Monoclinic AgZn2AlSe4 from first principles

AgZn2AlSe4 was modelled from AgZn2GaSe4 (Pm) by replacing Ga by Al.

We optimised the atoms and lattice with plane-wave PBEsol in VASP, keeping the symmetry. We then ran the hybrid HSE06 (VASP) and the hybrid revM11 (VASP) on the result. For comparison we relaxed it with the machine-learned potential PET-OMat-S.

Computing times, on virtual CPUs of a shared Intel Xeon server
Method | k-points | One run
PBEsol (VASP) | 4×6×4 | 2.2 min on 1 CPU
revM11 (VASP) | 2×4×2 | 10 min on 2 CPUs
HSE06 (VASP) | 2×4×2 | 5.5 min on 2 CPUs
PET-OMat-S | n/a | under 1 s on 1 CPU
One run is the wall time to compute the 8-atom cell from scratch, at fixed geometry with those k-points, plus any analysis of its bands, orbitals and charges, which differs between methods.

revM11 is a long-range-corrected hybrid meta-GGA of the Minnesota family, which was fitted to molecules and leaves out a solid's screening. revM11 typically makes a semiconductor's gap 4.3 eV too wide.

Monoclinic, Pm (No. 6), with a = 6.684 Å, b = 3.977 Å, c = 7.052 Å, β = 90.2°
Zn 1a (0.519, 0, 0.344), 1b (0.981, 1/2, 0.497)
Al 1b (0.516, 1/2, 0.821)
Se 1a (0.877, 0, 0.332), 1a (0.398, 0, 0.998), 1b (0.865, 1/2, 0.815), 1b (0.365, 1/2, 0.502)
Ag 1a (0.015, 0, 0.995)

Al has 4 Se at 2.33 to 2.48 Å; Zn has 4 Se at 2.38 to 2.57 Å; Ag has 4 Se at 2.55 to 2.56 Å.

At 0 K, PBEsol finds no imaginary vibration at the zone centre.

Band gap (eV): PBEsol gives 0.07, HSE06 gives 1.16, revM11 gives 5.75
Formation energy (eV/atom): PBEsol gives −0.566, PET-OMat-S gives −0.617
Volume per atom (Å³): PBEsol gives 23.43, PET-OMat-S gives 24.70
Bulk modulus (GPa): PBEsol gives 60, PET-OMat-S gives 51
Shear modulus (GPa): PBEsol gives 20, PET-OMat-S gives 20
Debye temperature from elasticity (K): PBEsol gives 231, PET-OMat-S gives 231
Highest TO phonon at Γ (cm⁻¹): PBEsol gives 386, PET-OMat-S gives 377

The PBEsol gap is so narrow that the bands may be crossed or inverted.